Relaxed structures: Mg2CdZnS4

In Mg2CdZnS4, one Cd atom in 4 was replaced by Cu, Ga or Bi. All runs used one cell of 32 atoms, in which the atoms and the lattice relaxed.

Cu substituting for Cd in Mg2CdZnS4 (I-42m), 1 in 4, spin-polarized, relaxed in r2SCAN:
{"group": "I-4m2", "cell": {"a": 8.024, "c": 21.882}, "sites": [["Cd", "2b", 0, 0, 0.5], ["Cd", "2c", 0, 0.5, 0.25], ["Cd", "2d", 0, 0.5, 0.75], ["Cu", "2a", 0, 0, 0], ["Mg", "16j", 0.2441, 0.2455, 0.8777], ["S", "8i", 0, 0.2313, 0.1883], ["S", "8i", 0, 0.2397, 0.684], ["S", "8i", 0, 0.2505, 0.9457], ["S", "8i", 0, 0.2644, 0.4366], ["Zn", "4e", 0, 0, 0.2539], ["Zn", "4f", 0, 0.5, 0.0012]]}

Cu substituting for Cd in Mg2CdZnS4 (I-42m), 1 in 4, spin-polarized, relaxed in PBEsol:
{"group": "I-4m2", "cell": {"a": 7.921, "c": 22.134}, "sites": [["Cd", "2b", 0, 0, 0.5], ["Cd", "2c", 0, 0.5, 0.25], ["Cd", "2d", 0, 0.5, 0.75], ["Cu", "2a", 0, 0, 0], ["Mg", "16j", 0.2444, 0.2459, 0.8771], ["S", "8i", 0, 0.2322, 0.1889], ["S", "8i", 0, 0.239, 0.6851], ["S", "8i", 0, 0.2482, 0.9448], ["S", "8i", 0, 0.2647, 0.4376], ["Zn", "4e", 0, 0, 0.2533], ["Zn", "4f", 0, 0.5, 0]]}

Cu substituting for Cd in Mg2CdZnS4 (I-42m), 1 in 4, spin-polarized, relaxed in r2SCAN+D3(BJ)-ATM:
{"group": "I-4m2", "cell": {"a": 7.997, "c": 21.765}, "sites": [["Cd", "2b", 0, 0, 0.5], ["Cd", "2c", 0, 0.5, 0.25], ["Cd", "2d", 0, 0.5, 0.75], ["Cu", "2a", 0, 0, 0], ["Mg", "16j", 0.2438, 0.2454, 0.8777], ["S", "8i", 0, 0.2311, 0.1884], ["S", "8i", 0, 0.2399, 0.6838], ["S", "8i", 0, 0.2504, 0.9457], ["S", "8i", 0, 0.2644, 0.4365], ["Zn", "4e", 0, 0, 0.2541], ["Zn", "4f", 0, 0.5, 0.0011]]}

Ga substituting for Cd in Mg2CdZnS4 (I-42m), 1 in 4, relaxed in r2SCAN:
{"group": "I-4m2", "cell": {"a": 8.021, "c": 22.301}, "sites": [["Cd", "2b", 0, 0, 0.5], ["Cd", "2c", 0, 0.5, 0.25], ["Cd", "2d", 0, 0.5, 0.75], ["Ga", "2a", 0, 0, 0], ["Mg", "16j", 0.249, 0.25, 0.8753], ["S", "8i", 0, 0.2344, 0.1873], ["S", "8i", 0, 0.2353, 0.6871], ["S", "8i", 0, 0.2614, 0.9397], ["S", "8i", 0, 0.2648, 0.4372], ["Zn", "4e", 0, 0, 0.2503], ["Zn", "4f", 0, 0.5, 0.0006]]}

Ga substituting for Cd in Mg2CdZnS4 (I-42m), 1 in 4, relaxed in PBEsol:
{"group": "I-4m2", "cell": {"a": 7.981, "c": 22.214}, "sites": [["Cd", "2b", 0, 0, 0.5], ["Cd", "2c", 0, 0.5, 0.25], ["Cd", "2d", 0, 0.5, 0.75], ["Ga", "2a", 0, 0, 0], ["Mg", "16j", 0.2489, 0.2501, 0.8753], ["S", "8i", 0, 0.2349, 0.1878], ["S", "8i", 0, 0.2356, 0.6877], ["S", "8i", 0, 0.2603, 0.9404], ["S", "8i", 0, 0.2643, 0.4377], ["Zn", "4e", 0, 0, 0.2502], ["Zn", "4f", 0, 0.5, 0.0006]]}

Ga substituting for Cd in Mg2CdZnS4 (I-42m), 1 in 4, relaxed in r2SCAN+D3(BJ)-ATM:
{"group": "I-4m2", "cell": {"a": 7.991, "c": 22.2}, "sites": [["Cd", "2b", 0, 0, 0.5], ["Cd", "2c", 0, 0.5, 0.25], ["Cd", "2d", 0, 0.5, 0.75], ["Ga", "2a", 0, 0, 0], ["Mg", "16j", 0.2488, 0.25, 0.8754], ["S", "8i", 0, 0.2344, 0.1872], ["S", "8i", 0, 0.2352, 0.6871], ["S", "8i", 0, 0.261, 0.9398], ["S", "8i", 0, 0.2648, 0.4371], ["Zn", "4e", 0, 0, 0.2503], ["Zn", "4f", 0, 0.5, 0.0006]]}

Bi substituting for Cd in Mg2CdZnS4 (I-42m), 1 in 4, spin-polarized, relaxed in r2SCAN:
{"group": "I-4m2", "cell": {"a": 8.19, "c": 21.915}, "sites": [["Bi", "2a", 0, 0, 0], ["Cd", "2b", 0, 0, 0.5], ["Cd", "2c", 0, 0.5, 0.25], ["Cd", "2d", 0, 0.5, 0.75], ["Mg", "16j", 0.2465, 0.2488, 0.6263], ["S", "8i", 0, 0.2326, 0.6895], ["S", "8i", 0, 0.2359, 0.1862], ["S", "8i", 0, 0.2627, 0.4361], ["S", "8i", 0, 0.2883, 0.9345], ["Zn", "4e", 0, 0, 0.2477], ["Zn", "4f", 0, 0.5, 0.0043]]}

Bi substituting for Cd in Mg2CdZnS4 (I-42m), 1 in 4, spin-polarized, relaxed in PBEsol:
{"group": "I-4m2", "cell": {"a": 8.129, "c": 21.916}, "sites": [["Bi", "2a", 0, 0, 0], ["Cd", "2b", 0, 0, 0.5], ["Cd", "2c", 0, 0.5, 0.25], ["Cd", "2d", 0, 0.5, 0.75], ["Mg", "16j", 0.2468, 0.2486, 0.6264], ["S", "8i", 0, 0.233, 0.69], ["S", "8i", 0, 0.2364, 0.1869], ["S", "8i", 0, 0.2621, 0.4367], ["S", "8i", 0, 0.2879, 0.9348], ["Zn", "4e", 0, 0, 0.2478], ["Zn", "4f", 0, 0.5, 0.0045]]}

Bi substituting for Cd in Mg2CdZnS4 (I-42m), 1 in 4, spin-polarized, relaxed in r2SCAN+D3(BJ)-ATM:
{"group": "I-4m2", "cell": {"a": 8.166, "c": 21.771}, "sites": [["Bi", "2a", 0, 0, 0], ["Cd", "2b", 0, 0, 0.5], ["Cd", "2c", 0, 0.5, 0.25], ["Cd", "2d", 0, 0.5, 0.75], ["Mg", "16j", 0.2464, 0.2489, 0.6264], ["S", "8i", 0, 0.2325, 0.6895], ["S", "8i", 0, 0.2359, 0.1861], ["S", "8i", 0, 0.2625, 0.4359], ["S", "8i", 0, 0.2884, 0.9345], ["Zn", "4e", 0, 0, 0.2477], ["Zn", "4f", 0, 0.5, 0.0046]]}
